Relaxed structures: Pb2STe

One point defect at a time was put into Pb2STe: Pb-on-S antisite; Pb-on-Te antisite. The perfect cell has 32 atoms. Its lattice was held, and the atoms relaxed.

Pb2STe (R-3m), relaxed in r2SCAN (VASP):
{"group": "R-3m", "cell": {"a": 4.422, "c": 43.255}, "sites": [["Pb", "3a", 0, 0, 0], ["Pb", "3b", 0, 0, 0.5], ["Pb", "6c", 0, 0, 0.2417], ["S", "6c", 0, 0, 0.1289], ["Te", "6c", 0, 0, 0.3791]]}

Pb2STe (R-3m), relaxed in PBEsol (VASP):
{"group": "R-3m", "cell": {"a": 4.363, "c": 42.692}, "sites": [["Pb", "3a", 0, 0, 0], ["Pb", "3b", 0, 0, 0.5], ["Pb", "6c", 0, 0, 0.2415], ["S", "6c", 0, 0, 0.129], ["Te", "6c", 0, 0, 0.3791]]}

A neutral Pb-on-S antisite in Pb2STe (R-3m), 32-atom cell, relaxed in r2SCAN (VASP):
{"group": "R3m", "cell": {"a": 8.845, "c": 43.255}, "sites": [["Pb", "3a", 0, 0, 0.1288], ["Pb", "3a", 0, 0, 0.2414], ["Pb", "3a", 0, 0, 0.5019], ["Pb", "3a", 0, 0, 0.7563], ["Pb", "3a", 0, 0, 0.999], ["Pb", "9b", 0.0038, 0.5019, 0.2419], ["Pb", "9b", 0.0175, 0.5088, 0.4998], ["Pb", "9b", 0.1682, 0.3363, 0.3331], ["Pb", "9b", 0.174, 0.348, 0.0915], ["S", "3a", 0, 0, 0.8733], ["S", "9b", 0.17, 0.3399, 0.4624], ["S", "9b", 0.1719, 0.3439, 0.2053], ["Te", "3a", 0, 0, 0.3765], ["Te", "3a", 0, 0, 0.6212], ["Te", "9b", 0.1686, 0.3371, 0.9542], ["Te", "9b", 0.1688, 0.3375, 0.7123]]}

A neutral Pb-on-S antisite in Pb2STe (R-3m), 32-atom cell, relaxed in PBEsol (VASP):
{"group": "R3m", "cell": {"a": 8.725, "c": 42.692}, "sites": [["Pb", "3a", 0, 0, 0.0009], ["Pb", "3a", 0, 0, 0.2427], ["Pb", "3a", 0, 0, 0.4991], ["Pb", "3a", 0, 0, 0.7592], ["Pb", "3a", 0, 0, 0.8717], ["Pb", "9b", 0.0047, 0.5024, 0.0002], ["Pb", "9b", 0.0159, 0.5079, 0.2418], ["Pb", "9b", 0.168, 0.336, 0.0915], ["Pb", "9b", 0.1733, 0.3465, 0.8325], ["S", "3a", 0, 0, 0.1269], ["S", "9b", 0.0019, 0.5009, 0.871], ["S", "9b", 0.006, 0.503, 0.1283], ["Te", "3a", 0, 0, 0.3792], ["Te", "3a", 0, 0, 0.6237], ["Te", "9b", 0.0026, 0.5013, 0.3793], ["Te", "9b", 0.0032, 0.5016, 0.621]]}

A neutral Pb-on-Te antisite in Pb2STe (R-3m), 32-atom cell, spin-polarized, relaxed in r2SCAN (VASP):
{"group": "R3m", "cell": {"a": 8.845, "c": 43.255}, "sites": [["Pb", "3a", 0, 0, 0.0007], ["Pb", "3a", 0, 0, 0.2579], ["Pb", "3a", 0, 0, 0.5011], ["Pb", "3a", 0, 0, 0.742], ["Pb", "3a", 0, 0, 0.8781], ["Pb", "9b", 0.0025, 0.5012, 0.4992], ["Pb", "9b", 0.1671, 0.3343, 0.3334], ["Pb", "9b", 0.1673, 0.3346, 0.0748], ["Pb", "9b", 0.1692, 0.3383, 0.593], ["S", "3a", 0, 0, 0.3711], ["S", "3a", 0, 0, 0.629], ["S", "9b", 0.0003, 0.5002, 0.3708], ["S", "9b", 0.1671, 0.3342, 0.9626], ["Te", "3a", 0, 0, 0.1206], ["Te", "9b", 0.0005, 0.5002, 0.8789], ["Te", "9b", 0.0016, 0.5008, 0.1205]]}

A neutral Pb-on-Te antisite in Pb2STe (R-3m), 32-atom cell, spin-polarized, relaxed in PBEsol (VASP):
{"group": "R3m", "cell": {"a": 8.725, "c": 42.692}, "sites": [["Pb", "3a", 0, 0, 0.2417], ["Pb", "3a", 0, 0, 0.4995], ["Pb", "3a", 0, 0, 0.6215], ["Pb", "3a", 0, 0, 0.7584], ["Pb", "3a", 0, 0, 0.9995], ["Pb", "9b", 0.0003, 0.5002, 0.7589], ["Pb", "9b", 0.0011, 0.5006, 0.5001], ["Pb", "9b", 0.0045, 0.5022, 0.2403], ["Pb", "9b", 0.1684, 0.3367, 0.3337], ["S", "3a", 0, 0, 0.1289], ["S", "3a", 0, 0, 0.8715], ["S", "9b", 0.0025, 0.5012, 0.8704], ["S", "9b", 0.1669, 0.3338, 0.4626], ["Te", "3a", 0, 0, 0.379], ["Te", "9b", 0.1668, 0.3337, 0.9544], ["Te", "9b", 0.1675, 0.3349, 0.7129]]}
